Crystal record: PbZrNSb (P3m1)

This crystal was modelled from PbTiNAs (P3m1; itself made from InN by substitution) by replacing Ti by V, then replacing V by Zr, then replacing As by Sb.

Method
PBE: plane-wave DFT (VASP), gave the structure
PET-OMAD-S: machine-learned potential, relaxed for itself

Computing times, on virtual CPUs of a shared server
Method | k-points | One run
PBE (VASP) | 13×13×5 | 3.7 min on 1 CPU
PET-OMAD-S | n/a | under 1 s on 1 CPU
One run is the wall time to compute the 4-atom cell from scratch, at fixed geometry with those k-points, plus any analysis of its bands, orbitals and charges, which differs between methods.

A machine-learned potential finds that this structure, once disturbed, distorts and gains at least 147 meV per atom. The density of states is a broadened average over interpolated bands, and can be 20% or more from the value at the Fermi level itself. The Fermi velocity is from interpolated bands, which at times puts it 10 to 20% too low.

Structure
The crystal is trigonal (P3m1). Its primitive cell in fractional coordinates:
a, b, c = 3.505, 3.505, 9.127 Å; α, β, γ = 90°, 90°, 120°
N 0.6667 0.3333 0.4121
Zr 0 0 0.4602
Sb 0 0 0.7845
Pb 0.6667 0.3333 0.1032

Properties
Property | Method and value
Formation energy (eV/atom) | PBE gives −0.509, PET-OMAD-S gives −0.552
Volume per atom (Å³) | PBE gives 24.28, PET-OMAD-S gives 23.26
Density of states at E_F (states/eV per atom) | PBE gives 0.45
Mean Fermi velocity (10⁵ m/s) | PBE gives 7.7

It has no band gap in PBE, and the states at the Fermi level are mainly Zr d and Pb p.

Stability
At 0 K, PET-OMAD-S finds a vibration that is very soft or unstable.